Relaxed structures: Ga2PSb

The P and Sb atoms of Ga2PSb were arranged in different patterns on the sites that they share. All patterns used one cell of 16 atoms with 8 of these sites, and the atoms and the lattice relaxed.

Ga2PSb (P3m1), P3m1 order with 25% unlike pairs, relaxed in r2SCAN:
{"group": "P3m1", "cell": {"a": 4.087, "c": 13.492}, "sites": [["Ga", "1a", 0, 0, 0.249], ["Ga", "1a", 0, 0, 0.7497], ["Ga", "1c", "2/3", "1/3", 0.5212], ["Ga", "1c", "2/3", "1/3", 0.9781], ["P", "1a", 0, 0, 0.5729], ["P", "1c", "2/3", "1/3", 0.8029], ["Sb", "1a", 0, 0, 0.0542], ["Sb", "1c", "2/3", "1/3", 0.324]]}

Ga2PSb (P3m1), P3m1 order with 25% unlike pairs, relaxed in PBEsol:
{"group": "P3m1", "cell": {"a": 4.073, "c": 13.455}, "sites": [["Ga", "1a", 0, 0, 0.2488], ["Ga", "1a", 0, 0, 0.75], ["Ga", "1c", "2/3", "1/3", 0.5219], ["Ga", "1c", "2/3", "1/3", 0.9773], ["P", "1a", 0, 0, 0.5729], ["P", "1c", "2/3", "1/3", 0.8022], ["Sb", "1a", 0, 0, 0.0542], ["Sb", "1c", "2/3", "1/3", 0.3246]]}

Ga2PSb (P3m1), P3m1 order with 50% unlike pairs, relaxed in r2SCAN:
{"group": "P3m1", "cell": {"a": 4.084, "c": 6.76}, "sites": [["Ga", "1a", 0, 0, 0.4767], ["Ga", "1c", "2/3", "1/3", 0.0208], ["P", "1a", 0, 0, 0.1263], ["Sb", "1c", "2/3", "1/3", 0.6281]]}

Ga2PSb (P3m1), P3m1 order with 50% unlike pairs, relaxed in PBEsol:
{"group": "P3m1", "cell": {"a": 4.071, "c": 6.732}, "sites": [["Ga", "1a", 0, 0, 0.4756], ["Ga", "1c", "2/3", "1/3", 0.0224], ["P", "1a", 0, 0, 0.1249], ["Sb", "1c", "2/3", "1/3", 0.629]]}

Ga2PSb (P3m1), P3m1 order with 38% unlike pairs, relaxed in r2SCAN:
{"group": "P3m1", "cell": {"a": 4.086, "c": 27.014}, "sites": [["Ga", "1a", 0, 0, 0.1335], ["Ga", "1a", 0, 0, 0.3835], ["Ga", "1a", 0, 0, 0.6116], ["Ga", "1a", 0, 0, 0.8835], ["Ga", "1c", "2/3", "1/3", 0.2474], ["Ga", "1c", "2/3", "1/3", 0.4975], ["Ga", "1c", "2/3", "1/3", 0.7479], ["Ga", "1c", "2/3", "1/3", 0.9974], ["P", "1a", 0, 0, 0.221], ["P", "1a", 0, 0, 0.4711], ["P", "1a", 0, 0, 0.971], ["P", "1c", "2/3", "1/3", 0.586], ["Sb", "1a", 0, 0, 0.7103], ["Sb", "1c", "2/3", "1/3", 0.0955], ["Sb", "1c", "2/3", "1/3", 0.3456], ["Sb", "1c", "2/3", "1/3", 0.8453]]}

Ga2PSb (P3m1), P3m1 order with 38% unlike pairs, relaxed in PBEsol:
{"group": "P3m1", "cell": {"a": 4.072, "c": 26.913}, "sites": [["Ga", "1a", 0, 0, 0.1337], ["Ga", "1a", 0, 0, 0.3837], ["Ga", "1a", 0, 0, 0.6114], ["Ga", "1a", 0, 0, 0.8838], ["Ga", "1c", "2/3", "1/3", 0.2469], ["Ga", "1c", "2/3", "1/3", 0.4974], ["Ga", "1c", "2/3", "1/3", 0.748], ["Ga", "1c", "2/3", "1/3", 0.997], ["P", "1a", 0, 0, 0.2214], ["P", "1a", 0, 0, 0.4713], ["P", "1a", 0, 0, 0.9714], ["P", "1c", "2/3", "1/3", 0.586], ["Sb", "1a", 0, 0, 0.7101], ["Sb", "1c", "2/3", "1/3", 0.0954], ["Sb", "1c", "2/3", "1/3", 0.3453], ["Sb", "1c", "2/3", "1/3", 0.8453]]}

Ga2PSb (P3m1), P3m1 order with 12% unlike pairs, relaxed in r2SCAN:
{"group": "P3m1", "cell": {"a": 4.088, "c": 26.984}, "sites": [["Ga", "1a", 0, 0, 0.1149], ["Ga", "1a", 0, 0, 0.3652], ["Ga", "1a", 0, 0, 0.6358], ["Ga", "1a", 0, 0, 0.8853], ["Ga", "1c", "2/3", "1/3", 0.0001], ["Ga", "1c", "2/3", "1/3", 0.229], ["Ga", "1c", "2/3", "1/3", 0.5005], ["Ga", "1c", "2/3", "1/3", 0.7712], ["P", "1a", 0, 0, 0.2034], ["P", "1a", 0, 0, 0.9735], ["P", "1c", "2/3", "1/3", 0.0884], ["P", "1c", "2/3", "1/3", 0.8586], ["Sb", "1a", 0, 0, 0.463], ["Sb", "1a", 0, 0, 0.7331], ["Sb", "1c", "2/3", "1/3", 0.3279], ["Sb", "1c", "2/3", "1/3", 0.5981]]}

Ga2PSb (P3m1), P3m1 order with 12% unlike pairs, relaxed in PBEsol:
{"group": "P3m1", "cell": {"a": 4.074, "c": 26.888}, "sites": [["Ga", "1a", 0, 0, 0.1146], ["Ga", "1a", 0, 0, 0.365], ["Ga", "1a", 0, 0, 0.636], ["Ga", "1a", 0, 0, 0.8854], ["Ga", "1c", "2/3", "1/3", 0], ["Ga", "1c", "2/3", "1/3", 0.2286], ["Ga", "1c", "2/3", "1/3", 0.5005], ["Ga", "1c", "2/3", "1/3", 0.7716], ["P", "1a", 0, 0, 0.2033], ["P", "1a", 0, 0, 0.9738], ["P", "1c", "2/3", "1/3", 0.0885], ["P", "1c", "2/3", "1/3", 0.8591], ["Sb", "1a", 0, 0, 0.4627], ["Sb", "1a", 0, 0, 0.7333], ["Sb", "1c", "2/3", "1/3", 0.3275], ["Sb", "1c", "2/3", "1/3", 0.598]]}
